Relaxed structures: Sn2SSe3

Sheets with different numbers of (100) layers were taken from layered Sn2SSe3, stacked as in the bulk. Indices refer to the conventional cell of the ordered crystal (Pm). On the hexagonal axes of the simpler crystal in which S and Se aren't told apart, (100) is of the type {0001}. Each sheet stands free in vacuum, and its atoms and in-plane lattice relaxed.

Sn2SSe3 (Pm), relaxed in PBE+D3(BJ) (GPAW):
{"group": "Pm", "cell": {"a": 5.954, "b": 3.794, "c": 6.561, "beta": 90.02}, "sites": [["S", "1a", 0.248, 0, 0.669], ["Se", "1a", 0.737, 0, 0.3353], ["Se", "1b", 0.2731, 0.5, 0.1649], ["Se", "1b", 0.7337, 0.5, 0.8309], ["Sn", "1a", 0.001, 0, 0.9978], ["Sn", "1b", 0.0073, 0.5, 0.5022]]}

A sheet of Sn2SSe3 (Pm), 1 layer, relaxed in PBE+D3(BJ) (GPAW):
6
Lattice="3.7809 0 0 0 6.5388 0 0 0 16.2171" pbc="T T F"
Se 0 2.176 6.51
Se 1.89 5.45 6.5
Sn 1.89 3.281 8.115
Sn 0 6.526 8.113
S 0 4.364 9.561
Se 1.89 1.088 9.73

A sheet of Sn2SSe3 (Pm), 2 layers, relaxed in PBE+D3(BJ) (GPAW):
12
Lattice="3.7869 0 0 0 6.549 0 0 0 22.1793" pbc="T T F"
Se 0 2.185 6.502
Se 1.893 5.457 6.492
Sn 1.893 3.288 8.108
Sn 0 6.538 8.1
S 0 4.373 9.552
Se 1.893 1.09 9.714
Se 0 2.19 12.49
Se 1.893 5.442 12.47
Sn 1.893 3.284 14.102
Sn 0 6.532 14.071
S 0 4.376 15.536
Se 1.893 1.077 15.693

A sheet of Sn2SSe3 (Pm), 3 layers, relaxed in PBE+D3(BJ) (GPAW):
18
Lattice="3.7882 0 0 0 6.5513 0 0 0 28.1414" pbc="T T F"
Se 0 2.189 6.482
Se 1.894 5.463 6.472
Sn 1.894 3.293 8.087
Sn 0 6.543 8.08
S 0 4.378 9.53
Se 1.894 1.093 9.693
Se 0 2.196 12.482
Se 1.894 5.444 12.462
Sn 1.894 3.288 14.094
Sn 0 6.536 14.059
S 0 4.38 15.528
Se 1.894 1.079 15.679
Se 0 2.185 18.472
Se 1.894 5.439 18.454
Sn 1.894 3.28 20.083
Sn 0 6.529 20.054
S 0 4.372 21.518
Se 1.894 1.072 21.675
